Crystal record: Sr3V2O5F2 (I4/mmm)

The starting structure is that of Ba3In2O5F2 (I4/mmm), with In replaced by V, and Ba replaced by Sr.

Method
VASP relaxed the atoms and the lattice in PBE+U, with PBE PAW potentials (O, F, V_pv, Sr_sv), a 520 eV cutoff, Gaussian smearing of 0.05 eV, U = 3.25 eV on V d and 4×4×4 k-points along the computed cell's own vectors. r2SCAN was run once at that geometry, with no U, from the same starting spins. The spins are collinear and spin–orbit coupling is left out, so no moment has an orbital part. An atom's moment is the part within a sphere round it, so the atoms' moments needn't add up to the cell's. In a test, such moments on V to Ni lay typically 0.2 to 0.4 μB from measured ordered moments. In a test, a search of spin orders like the one below ended with antiparallel spins for three in four known antiferromagnets, and with parallel ones for seven in eight ferromagnets.

Computing times, on virtual CPUs of a shared Intel Xeon server
Method | k-points | Work | Runs | Total CPU time
PBE+U (VASP) | 4×4×4 | 1 cell of 24 atoms, relaxed | 11 | 6.3 h
r2SCAN (VASP) | 4×4×4 | 1 cell of 24 atoms, fixed geometry | 1 | 2.5 h
A total includes any relaxation, mostly from another method's geometry, and further runs for band edges, spin states, other properties or references, whose cells and meshes can differ.

A machine-learned potential finds that the relaxed structure, once disturbed, distorts and gains about 6 meV per atom or more. The PBE+U formation energy is against the pure elements, each relaxed by the same method but with no U on V. It includes the fitted corrections of Wang et al. (2021) that the Materials Project uses: −0.687 eV for each O, −0.462 eV for each F and −1.700 eV for each V. In a test on known compounds, such values lay typically 0.05 eV per atom from measured enthalpies, and over 0.18 in one case of ten. It doesn't show whether the crystal is stable against other compounds.

Structure
The crystal is tetragonal (I4/mmm). Its 24-atom cell in extended XYZ format, in Å:
24
Lattice="3.975 3.975 0 -3.975 3.975 0 1.9875 -1.9875 10.6885" pbc="T T T"
O 0 1.988 2.2
O 1.988 3.975 2.2
O 0 0 0
O 1.988 3.975 8.489
O 0 1.988 8.489
O 0 5.963 2.2
O -1.988 3.975 2.2
O 0 3.975 0
O 1.988 0 8.489
O 3.975 1.988 8.489
F 0 3.975 4.427
F 1.988 1.988 6.261
F 0 0 4.427
F -1.988 1.988 6.261
V 1.988 1.988 8.695
V 0 3.975 1.994
V -1.988 1.988 8.695
V 0 0 1.994
Sr 1.988 1.988 0
Sr 1.988 1.988 3.737
Sr 0 3.975 6.951
Sr -1.988 1.988 0
Sr -1.988 1.988 3.737
Sr 0 0 6.951

Spin moments in μB, in the same order of atoms:
PBE+U: 0.00 0.00 0.00 0.00 0.00 0.00 0.00 0.00 0.00 0.00 0.00 0.00 0.00 0.00 1.81 −1.81 −1.81 1.81 0.00 0.00 0.00 0.00 0.00 0.00
r2SCAN: 0.00 0.00 0.00 0.00 0.00 0.00 0.00 0.00 0.00 0.00 0.00 0.00 0.00 0.00 1.70 −1.70 −1.70 1.70 0.00 0.00 0.00 0.00 0.00 0.00

Results
Property | Method and value
Net spin moment of the 24-atom cell | PBE+U gives 0.00 μB, r2SCAN gives 0.02 μB
Formation energy | PBE+U gives −3.154 eV/atom
Volume | PBE+U gives 14.07 Å³ per atom

In PBE+U the state given has antiparallel spins that cancel, and a gap at the computed k-points. Its spins started with sizes of 3 μB on V. The cell was doubled to hold this order. The crystal was first relaxed from a start with parallel spins, and two other patterns of signs were then tried at that geometry. The lower lay 42 meV per atom of V below the first state, so it was relaxed in its turn and is the one given. The first had parallel spins, with a net moment of 8.00 μB for this cell. An order that wasn't tried may lie lower. The relaxation kept the symmetry of the atoms and their starting spins. Any distortions of under 0.02 Å were then averaged out.